Relaxed structures: Sc4Ru3Pd

In Sc4Ru3Pd, every Ru atom was replaced by Fe, Cu or Ir. Each began in the structure of Sc4Ru3Pd, and the atoms and the lattice relaxed within its symmetry.

Sc4Fe3Pd (Cmmm), spin-polarized, relaxed in PBEsol (Quantum ESPRESSO) (doubtful: two programs disagree under PBEsol):
{"group": "Cmmm", "cell": {"a": 6.263, "b": 12.511, "c": 3.115}, "sites": [["Fe", "2a", 0, 0, 0], ["Fe", "4i", 0, 0.249, 0], ["Pd", "2b", 0, 0.5, 0], ["Sc", "8q", 0.2429, 0.1313, 0.5]]}

Sc4Cu3Pd (Cmmm), relaxed in PBEsol (Quantum ESPRESSO):
{"group": "Cmmm", "cell": {"a": 6.451, "b": 12.868, "c": 3.22}, "sites": [["Cu", "2a", 0, 0, 0], ["Cu", "4i", 0, 0.2506, 0], ["Pd", "2b", 0, 0.5, 0], ["Sc", "8q", 0.2472, 0.1262, 0.5]]}

Sc4Ir3Pd (Cmmm), relaxed in PBEsol (Quantum ESPRESSO):
{"group": "Cmmm", "cell": {"a": 6.315, "b": 13.239, "c": 3.153}, "sites": [["Ir", "2a", 0, 0, 0], ["Ir", "4i", 0, 0.2503, 0], ["Pd", "2b", 0, 0.5, 0], ["Sc", "8q", 0.2462, 0.1264, 0.5]]}

Sc4Fe3Pd (Cmmm), held on the lattice of Sc4Ru3Pd, spin-polarized, relaxed in PBEsol (Quantum ESPRESSO):
{"group": "Cmmm", "cell": {"a": 6.371, "b": 12.719, "c": 3.188}, "sites": [["Fe", "2a", 0, 0, 0], ["Fe", "4i", 0, 0.2472, 0], ["Pd", "2b", 0, 0.5, 0], ["Sc", "8q", 0.2449, 0.1321, 0.5]]}
